Relaxed structures: InGa7As8

One point defect at a time was put into InGa7As8: Ga vacancy (site 3 of 7); Ga vacancy (site 6 of 7); Ga vacancy (site 7 of 7). The perfect cell has 32 atoms. Its lattice was held, and the atoms relaxed.

InGa7As8 (P1), relaxed in PBEsol:
32
Lattice="-7.5016 2.0128 0.0038 0 8.0511 0 -1.0094 -2.0128 -12.345" pbc="T T T"
As -4.279 2.014 -11.433
As -4.279 6.04 -11.433
As -8.319 2.011 -10.882
As -8.319 6.037 -10.882
Ga -2.092 2.011 -10.294
Ga -2.092 6.037 -10.294
Ga -6.106 2.014 -9.769
Ga -6.106 6.04 -9.769
As -5.925 4.027 -8.355
As -5.925 8.053 -8.355
As -2.461 2.011 -7.891
As -2.461 6.037 -7.891
Ga -3.708 -0.001 -7.251
Ga -3.708 4.024 -7.251
Ga -7.789 4.027 -6.737
Ga -7.789 8.053 -6.737
As -7.628 2.015 -5.345
As -7.628 6.04 -5.345
As -3.916 4.023 -4.825
As -3.916 8.048 -4.825
In -5.344 2.01 -4.107
In -5.344 6.035 -4.107
Ga -1.816 0.002 -3.586
Ga -1.816 4.027 -3.586
As -1.641 2.014 -2.167
As -1.641 6.04 -2.167
As -5.699 2.012 -1.527
As -5.699 6.037 -1.527
Ga -6.979 4.024 -0.954
Ga -6.979 8.05 -0.954
Ga -3.463 2.014 -0.49
Ga -3.463 6.04 -0.49

A neutral Ga vacancy (site 3 of 7) in InGa7As8 (P1), 32-atom cell, spin-polarized, relaxed in PBEsol:
31
Lattice="-7.5016 2.0128 0.0038 0 8.0511 0 -1.0094 -2.0128 -12.345" pbc="T T T"
As -4.27 2.002 -11.423
As -4.103 6.019 -11.26
As -0.953 4.204 -10.765
As -0.929 -0.172 -10.743
Ga -2.029 2.009 -10.329
Ga -6.142 6.048 -9.857
Ga -6.148 2.026 -9.795
As -5.931 4.052 -8.377
As -5.889 8.042 -8.381
As -2.35 6.046 -8.278
As -2.451 2.027 -7.901
Ga -3.64 -0.067 -7.356
Ga -3.666 4.109 -7.361
Ga -7.824 8.057 -6.829
Ga -7.781 4.043 -6.733
As -7.623 1.997 -5.367
As -7.64 6.072 -5.347
As -3.901 4.069 -4.884
As -3.879 8.001 -4.887
In -5.309 1.997 -4.157
In -5.372 6.043 -4.041
Ga -1.808 -0.009 -3.581
Ga -1.832 4.036 -3.569
As -1.648 2.001 -2.141
As -1.681 6.043 -2.126
As -5.682 1.986 -1.535
As -5.753 6.04 -1.431
Ga -7.045 8.084 -0.85
Ga -7.01 3.966 -0.841
Ga -3.455 1.931 -0.406
Ga -3.492 6.104 -0.39

A neutral Ga vacancy (site 6 of 7) in InGa7As8 (P1), 32-atom cell, relaxed in PBEsol:
31
Lattice="-7.5016 2.0128 0.0038 0 8.0511 0 -1.0094 -2.0128 -12.345" pbc="T T T"
As -4.278 1.997 -11.418
As -4.275 6.054 -11.38
As -8.304 1.993 -10.859
As -8.323 6.044 -10.858
Ga -2.085 1.998 -10.264
Ga -2.094 6.036 -10.167
Ga -6.098 1.943 -9.694
Ga -6.126 6.089 -9.697
As -5.924 4.023 -8.348
As -6.015 8.033 -8.167
As -2.453 2.015 -7.85
As -2.244 6.051 -7.706
Ga -3.703 -0.049 -7.279
Ga -3.681 4.09 -7.278
Ga -7.766 4.023 -6.649
As -7.664 1.797 -5.563
As -7.679 6.245 -5.556
As -3.96 4.031 -4.831
As -3.901 8.061 -4.818
In -5.46 2.004 -4.186
In -5.453 6.066 -4.185
Ga -1.736 -0.008 -3.67
Ga -1.782 4.054 -3.681
As -1.612 2.021 -2.221
As -1.65 6.044 -2.179
As -5.688 1.998 -1.557
As -5.703 6.043 -1.551
Ga -6.974 4.014 -0.954
Ga -6.997 8.051 -0.946
Ga -3.438 2.004 -0.512
Ga -3.477 6.055 -0.471

A neutral Ga vacancy (site 7 of 7) in InGa7As8 (P1), 32-atom cell, spin-polarized, relaxed in PBEsol:
31
Lattice="-7.5016 2.0128 0.0038 0 8.0511 0 -1.0094 -2.0128 -12.345" pbc="T T T"
As -4.271 2.018 -11.461
As -4.3 6.048 -11.432
As -8.307 2.003 -10.925
As -8.324 6.039 -10.898
Ga -2.091 1.997 -10.308
Ga -2.111 6.041 -10.305
Ga -6.105 2.008 -9.781
Ga -6.131 6.047 -9.739
As -5.941 4.002 -8.324
As -5.951 8.067 -8.305
As -2.453 1.991 -7.876
As -2.493 6.051 -7.882
Ga -3.708 4.008 -7.236
Ga -3.756 0.006 -7.136
Ga -7.845 8.101 -6.674
Ga -7.797 3.957 -6.648
As -7.597 6.044 -5.33
As -7.879 1.977 -5.138
As -3.926 4.001 -4.798
As -3.505 0.079 -4.677
In -5.387 1.903 -4.176
In -5.222 6.18 -4.181
Ga -1.8 4.013 -3.523
As -1.655 1.856 -2.301
As -1.659 6.166 -2.291
As -5.693 6.051 -1.573
As -5.682 2.006 -1.544
Ga -7.035 4.03 -1.05
Ga -7.037 8.048 -1.021
Ga -3.413 2.015 -0.559
Ga -3.438 6.063 -0.554
